Relaxed structures: TiCr2

In TiCr2, one Ti atom in 8 was replaced by Li or Ca. All runs used one cell of 24 atoms, in which the atoms and the lattice relaxed.

Li substituting for Ti in TiCr2 (Fd-3m), 1 in 8, relaxed in r2SCAN (our DFT code):
{"group": "P-43m", "cell": {"a": 6.813}, "sites": [["Cr", "4e", 0.3743, 0.3743, 0.6257], ["Cr", "12i", 0.1252, 0.1252, 0.6249], ["Li", "1a", 0, 0, 0], ["Ti", "3c", 0, 0.5, 0.5], ["Ti", "4e", 0.2503, 0.2503, 0.2503]]}

Li substituting for Ti in TiCr2 (Fd-3m), 1 in 8, relaxed in PBEsol (our DFT code):
{"group": "P-43m", "cell": {"a": 6.768}, "sites": [["Cr", "4e", 0.3746, 0.3746, 0.6254], ["Cr", "12i", 0.1251, 0.1251, 0.625], ["Li", "1a", 0, 0, 0], ["Ti", "3c", 0, 0.5, 0.5], ["Ti", "4e", 0.25, 0.25, 0.25]]}

Li substituting for Ti in TiCr2 (Fd-3m), 1 in 8, relaxed in mBEEF (VASP):
{"group": "P-43m", "cell": {"a": 6.744}, "sites": [["Cr", "4e", 0.3743, 0.3743, 0.6257], ["Cr", "12i", 0.1251, 0.1251, 0.6251], ["Li", "1a", 0, 0, 0], ["Ti", "3c", 0, 0.5, 0.5], ["Ti", "4e", 0.2491, 0.2491, 0.2491]]}

Li substituting for Ti in TiCr2 (Fd-3m), 1 in 8, relaxed in HSE06 (our DFT code):
{"group": "P-43m", "cell": {"a": 6.768}, "sites": [["Cr", "4e", 0.3736, 0.3736, 0.6264], ["Cr", "12i", 0.1253, 0.1253, 0.6245], ["Li", "1a", 0, 0, 0], ["Ti", "3c", 0, 0.5, 0.5], ["Ti", "4e", 0.2504, 0.2504, 0.2504]]}

Ca substituting for Ti in TiCr2 (Fd-3m), 1 in 8, relaxed in r2SCAN (our DFT code):
{"group": "P-43m", "cell": {"a": 6.882}, "sites": [["Ca", "1a", 0, 0, 0], ["Cr", "4e", 0.3765, 0.3765, 0.6235], ["Cr", "12i", 0.1288, 0.1288, 0.6193], ["Ti", "3c", 0, 0.5, 0.5], ["Ti", "4e", 0.2533, 0.2533, 0.2533]]}

Ca substituting for Ti in TiCr2 (Fd-3m), 1 in 8, relaxed in PBEsol (our DFT code):
{"group": "P-43m", "cell": {"a": 6.834}, "sites": [["Ca", "1a", 0, 0, 0], ["Cr", "4e", 0.3764, 0.3764, 0.6236], ["Cr", "12i", 0.1286, 0.1286, 0.6194], ["Ti", "3c", 0, 0.5, 0.5], ["Ti", "4e", 0.2533, 0.2533, 0.2533]]}

Ca substituting for Ti in TiCr2 (Fd-3m), 1 in 8, relaxed in mBEEF (VASP):
{"group": "P-43m", "cell": {"a": 6.821}, "sites": [["Ca", "1a", 0, 0, 0], ["Cr", "4e", 0.3766, 0.3766, 0.6234], ["Cr", "12i", 0.129, 0.129, 0.6188], ["Ti", "3c", 0, 0.5, 0.5], ["Ti", "4e", 0.254, 0.254, 0.254]]}

Ca substituting for Ti in TiCr2 (Fd-3m), 1 in 8, relaxed in HSE06 (our DFT code):
{"group": "P-43m", "cell": {"a": 6.836}, "sites": [["Ca", "1a", 0, 0, 0], ["Cr", "4e", 0.3765, 0.3765, 0.6235], ["Cr", "12i", 0.1289, 0.1289, 0.6195], ["Ti", "3c", 0, 0.5, 0.5], ["Ti", "4e", 0.2531, 0.2531, 0.2531]]}
